Relaxed structures from a DFT study of interstitial N in As2Se3 (C2/m)

They can include metastable forms and reference structures, such as a clean host or a free molecule. Learned potentials proposed many of the starting structures, and made any amorphous part.

A periodic cell (As20NSe30, charge +3), relaxed in DD-RSH-CAM:
51
Lattice="-0.8078 0 9.4708 6.8407 -9.333 0.0162 6.8407 9.333 0.0162" pbc="T T T"
Se 5.028 -5.556 0.199
Se 11.954 0.014 0.153
Se 5.026 5.586 0.224
Se 4.921 -1.812 0.281
Se 4.908 1.811 0.315
As 9.525 -3.642 1.269
As 9.529 3.661 1.282
As 9.642 -0.001 1.364
As 2.517 -1.982 1.506
As 2.532 1.994 1.504
Se 7.108 -3.635 2.634
Se 7.017 -7.412 2.66
Se 7.272 0.007 2.66
Se 7.133 3.644 2.662
Se 7.039 7.428 2.671
Se 3.288 0.02 3.113
Se 10.369 -1.898 3.231
Se 3.328 -3.642 3.286
Se 10.39 1.887 3.251
Se 3.308 3.662 3.268
As 7.894 -5.503 4.027
As 8.146 -1.848 4.044
As 1.098 0.015 4.006
As 8.168 1.845 4.064
As 7.926 5.51 4.053
As 4.868 -5.544 5.43
As 5.213 -1.811 5.433
As 11.646 0.01 5.358
As 5.229 1.838 5.438
As 4.914 5.555 5.451
Se 2.841 -1.584 6.115
Se 2.854 1.627 6.123
Se 9.463 3.805 6.243
Se 9.498 -3.801 6.251
Se 9.459 -0.001 6.287
Se 5.771 -7.446 6.716
Se 5.787 7.466 6.737
Se 5.838 -3.694 6.844
Se 6 0.01 6.839
Se 5.876 3.711 6.855
N 2.933 0.019 6.998
As 10.254 -1.817 8.11
As 10.24 1.833 8.106
As 3.263 -3.847 8.181
As 3.268 3.879 8.184
As 2.984 0.003 8.815
Se 7.834 -5.467 9.215
Se 7.935 -1.802 9.247
Se 7.933 1.823 9.259
Se 7.821 5.478 9.252
Se 0.708 -0.012 9.36

A periodic cell (As20NSe30, charge +2, atomic moments summing to 0.7 μB), relaxed in DD-RSH-CAM:
51
Lattice="-0.8078 0 9.4708 6.8407 -9.333 0.0162 6.8407 9.333 0.0162" pbc="T T T"
Se 12.265 -0.022 0.199
Se 5.023 -5.507 0.272
Se 5.006 -1.779 0.266
Se 4.996 1.797 0.256
Se 5.01 5.508 0.265
N 2.016 -0.007 0.518
As 9.598 -3.773 1.348
As 9.45 0.004 1.272
As 9.604 3.779 1.343
As 2.627 -1.663 1.411
As 2.613 1.662 1.41
Se 7.379 0.006 2.51
Se 7.19 -7.489 2.834
Se 7.19 -3.769 2.799
Se 7.179 3.783 2.76
Se 7.191 7.475 2.832
Se 10.368 -1.924 3.195
Se 3.49 0.001 3.246
Se 10.352 1.929 3.212
Se 3.55 3.694 3.244
Se 3.552 -3.7 3.264
As 8.157 1.947 4.042
As 8.204 -1.971 4.097
As 8.164 5.648 4.145
As 8.173 -5.658 4.153
As 1.309 -0.003 4.244
As 4.661 -5.526 5.273
As 4.655 5.523 5.261
As 4.688 -1.953 5.372
As 11.644 0.006 5.38
As 4.694 1.951 5.386
Se 2.492 -1.936 6.224
Se 2.487 1.931 6.212
Se 9.335 -3.67 6.32
Se 9.499 0.008 6.385
Se 9.353 3.679 6.369
Se 5.767 -7.383 6.61
Se 5.757 7.379 6.602
Se 5.695 -3.739 6.66
Se 5.68 3.752 6.673
Se 5.51 0.004 6.913
As 10.284 -1.948 8.074
As 10.279 1.973 8.073
As 3.276 -3.657 8.245
As 3.488 -0.003 8.182
As 3.259 3.654 8.249
Se -0.042 -0.012 8.722
Se 7.964 -1.862 9.222
Se 7.966 1.881 9.216
Se 7.844 -5.701 9.265
Se 7.859 5.697 9.256

A periodic cell (As20NSe30, charge +1), relaxed in DD-RSH-CAM:
51
Lattice="-0.8078 0 9.4708 6.8407 -9.333 0.0162 6.8407 9.333 0.0162" pbc="T T T"
Se 5.13 -5.382 0.224
Se 5.15 -1.691 0.223
Se 12.416 -0.237 0.188
Se 5.091 5.483 0.333
Se 4.923 1.897 0.363
N 2.11 -0.219 0.513
As 9.645 3.877 0.997
As 2.73 -1.833 1.27
As 9.246 -3.744 1.37
As 2.553 1.388 1.447
As 9.302 -0.184 1.568
Se 7.236 0.321 2.644
Se 7.155 -3.811 2.779
Se 7.278 3.854 2.801
Se 7.227 7.361 2.825
Se 7.109 -7.707 2.911
Se 3.471 3.637 3.199
Se 10.155 -1.793 3.291
Se 3.499 0.022 3.258
Se 3.662 -3.732 3.439
Se 10.44 1.968 3.433
As 8.139 2.002 4.134
As 8.16 5.624 4.205
As 8.251 -5.922 4.326
As 1.292 -0.131 4.258
As 8.107 -2.293 4.386
As 4.693 -5.629 5.135
As 4.669 -2.112 5.151
As 11.445 0.173 5.213
As 4.613 5.507 5.172
As 4.688 1.986 5.327
Se 9.203 -3.743 6.076
Se 2.418 1.905 6.113
Se 2.61 -1.868 6.263
Se 9.394 0.103 6.418
Se 9.473 3.771 6.405
Se 5.772 -7.455 6.505
Se 5.777 -3.682 6.623
Se 5.588 3.829 6.601
Se 5.638 7.291 6.619
Se 5.589 0.247 6.87
As 10.149 1.953 7.925
As 3.596 -3.631 8.104
As 3.613 0.033 8.142
As 10.65 -1.992 8.251
As 3.201 3.74 8.454
Se 0.064 0.145 8.692
Se 7.963 2.118 9.054
Se 7.974 5.776 9.072
Se 7.731 -5.423 9.267
Se 7.763 -1.786 9.449

A periodic cell (As20NSe30, atomic moments summing to 0.7 μB), relaxed in DD-RSH-CAM:
51
Lattice="-0.8078 0 9.4708 6.8407 -9.333 0.0162 6.8407 9.333 0.0162" pbc="T T T"
Se 5.021 -5.653 0.202
Se 11.869 0.088 0.22
Se 5.096 5.69 0.218
Se 5.072 -1.889 0.323
Se 4.978 2.01 0.373
As 9.594 0.132 1.222
As 2.812 -1.847 1.292
As 2.701 1.96 1.323
As 9.577 3.755 1.257
As 9.475 -3.508 1.48
N 7.879 -3.093 2.497
Se 7.111 3.758 2.648
Se 7.043 -7.716 2.733
Se 6.643 -4.361 2.719
Se 7.163 0.095 2.698
Se 7.135 7.432 2.653
Se 10.445 -1.736 3.13
Se 3.423 -3.698 3.227
Se 3.485 0.029 3.183
Se 10.318 1.91 3.162
Se 3.17 3.831 3.306
As 8.189 -1.855 3.881
As 1.264 -0.138 4.041
As 8.1 1.909 4.024
As 8.023 5.58 4.01
As 7.838 -5.933 4.168
As 4.78 -5.544 5.41
As 4.812 -1.808 5.393
As 11.635 0.032 5.414
As 4.798 5.608 5.45
As 4.78 1.915 5.45
Se 9.411 0.019 6.21
Se 9.437 -3.677 6.339
Se 9.421 3.8 6.284
Se 2.642 -1.793 6.371
Se 2.593 1.827 6.379
Se 5.796 -3.691 6.7
Se 5.818 0.064 6.682
Se 5.779 7.498 6.719
Se 5.706 -7.44 6.767
Se 5.706 3.765 6.839
As 3.354 0.109 8.135
As 10.162 1.916 8.065
As 3.414 -3.658 8.181
As 10.216 -1.861 8.153
As 3.331 3.884 8.285
Se 7.948 -1.82 9.181
Se 1.117 0.069 9.166
Se 7.863 1.937 9.171
Se 7.959 5.658 9.187
Se 7.847 -5.429 9.355

A periodic cell (As20NSe30, charge -1), relaxed in DD-RSH-CAM:
51
Lattice="-0.8078 0 9.4708 6.8407 -9.333 0.0162 6.8407 9.333 0.0162" pbc="T T T"
Se 5.219 5.706 0.115
Se 5.017 -5.681 0.212
Se 11.877 0.075 0.222
Se 5.079 -1.896 0.353
Se 4.983 2.026 0.374
As 9.607 0.11 1.207
As 2.823 -1.838 1.303
As 2.702 2 1.277
As 9.566 3.752 1.257
As 9.463 -3.488 1.567
N 7.881 -3.063 2.551
Se 7.03 -7.717 2.741
Se 7.163 0.118 2.704
Se 7.089 3.742 2.657
Se 7.11 7.442 2.658
Se 6.6 -4.31 2.821
Se 10.443 -1.698 3.178
Se 3.494 -0.021 3.21
Se 10.321 1.944 3.173
Se 3.362 -3.704 3.254
Se 3.134 3.793 3.349
As 8.172 -1.818 3.912
As 1.269 -0.136 4.047
As 7.961 5.575 4.015
As 8.113 1.907 4.056
As 7.796 -5.935 4.191
As 4.789 -5.534 5.437
As 4.834 -1.83 5.384
As 11.597 0.065 5.358
As 4.763 1.888 5.382
As 4.743 5.61 5.403
Se 9.381 0.042 6.178
Se 9.424 3.812 6.298
Se 9.406 -3.684 6.355
Se 2.67 -1.818 6.389
Se 2.598 1.805 6.371
Se 5.835 0.061 6.637
Se 5.769 7.514 6.622
Se 5.816 -3.69 6.74
Se 5.724 3.745 6.715
Se 5.699 -7.443 6.767
As 3.356 0.108 8.099
As 10.155 1.916 8.058
As 3.432 -3.664 8.223
As 10.256 -1.897 8.164
As 3.375 3.904 8.29
Se 1.144 0.038 9.137
Se 7.98 -1.804 9.195
Se 7.863 1.938 9.169
Se 7.971 5.66 9.186
Se 7.893 -5.5 9.309

A periodic cell (As20NSe30, charge -3), relaxed in DD-RSH-CAM:
51
Lattice="-0.8078 0 9.4708 6.8407 -9.333 0.0162 6.8407 9.333 0.0162" pbc="T T T"
Se 5.133 -5.539 0.229
Se 5.168 -1.689 0.324
Se 11.903 -0.132 0.289
Se 4.875 1.975 0.318
Se 4.832 5.491 0.414
As 9.382 -3.644 1.222
As 9.715 3.686 1.153
As 9.698 0.136 1.322
As 3.005 -1.657 1.381
As 2.631 1.756 1.59
Se 6.747 -3.297 2.529
Se 7.048 -7.86 2.77
Se 7.234 0.214 2.825
Se 3.631 0.082 3.034
Se 7.325 3.746 2.976
Se 7.159 7.166 2.998
Se 10.245 -1.916 3.225
Se 10.597 1.841 3.165
Se 3.062 3.708 3.311
Se 3.706 -3.651 3.408
N 6.646 -4.723 3.7
As 8.033 -1.761 4.018
As 8.425 1.893 4.147
As 7.808 -6.018 4.331
As 0.807 -0.243 4.368
As 8.291 5.505 4.386
As 5.127 -5.031 4.83
As 12.127 -0.197 5.268
As 4.552 5.549 5.369
As 4.64 -1.627 5.463
As 4.538 1.922 5.496
Se 9.214 -3.726 6.297
Se 2.467 -1.848 6.39
Se 9.438 3.666 6.442
Se 9.312 0.009 6.477
Se 2.349 1.778 6.484
Se 5.793 -3.441 6.561
Se 5.825 -7.782 6.734
Se 5.576 3.725 6.719
Se 5.736 7.233 6.719
Se 5.636 0.187 6.837
As 10.373 1.788 7.747
As 3.331 -3.919 8.088
As 10.089 -1.696 8.118
As 3.331 0.122 8.282
As 3.114 3.804 8.294
Se 7.693 -5.477 9.191
Se 7.844 -1.731 9.233
Se 7.991 5.497 9.18
Se 1.034 -0.12 9.337
Se 7.943 1.902 9.323

A periodic cell (As20NSe30, charge +1, atomic moments summing to 1.4 μB), relaxed in DD-RSH-CAM:
51
Lattice="-0.8078 0 9.4708 6.8407 -9.333 0.0162 6.8407 9.333 0.0162" pbc="T T T"
Se 4.963 -5.6 0.281
Se 5.147 -1.833 0.254
Se 11.743 -0.002 0.342
Se 5.145 1.842 0.252
Se 4.96 5.6 0.278
N 2.336 0 0.464
As 9.545 -3.735 1.312
As 9.465 0.001 1.296
As 9.548 3.738 1.31
As 2.856 -1.706 1.389
As 2.853 1.711 1.39
Se 7.037 0.001 2.746
Se 7.265 -7.496 2.755
Se 7.115 -3.8 2.761
Se 7.116 3.801 2.76
Se 7.261 7.494 2.753
Se 10.231 -1.864 3.137
Se 10.231 1.864 3.139
Se 3.557 -3.752 3.267
Se 3.587 0.001 3.294
Se 3.557 3.753 3.262
As 8.027 -1.887 4.042
As 8.025 1.884 4.042
As 8.163 -5.623 4.127
As 1.325 -0.001 4.139
As 8.159 5.625 4.125
As 4.664 -5.604 5.324
As 4.666 5.605 5.326
As 4.726 -1.995 5.365
As 11.617 -0.001 5.435
As 4.727 1.995 5.363
Se 2.567 -1.919 6.277
Se 9.405 0.001 6.329
Se 2.566 1.921 6.27
Se 9.342 -3.736 6.355
Se 9.343 3.737 6.363
Se 5.73 -7.456 6.705
Se 5.726 -3.821 6.654
Se 5.722 3.819 6.658
Se 5.728 7.455 6.708
Se 5.633 0.003 6.843
As 3.289 -3.732 8.149
As 10.146 -1.875 8.173
As 3.654 0 8.191
As 10.147 1.875 8.172
As 3.285 3.726 8.152
Se 0.288 0.002 8.692
Se 7.912 -5.775 9.239
Se 7.865 -1.917 9.193
Se 7.867 1.918 9.192
Se 7.918 5.769 9.237
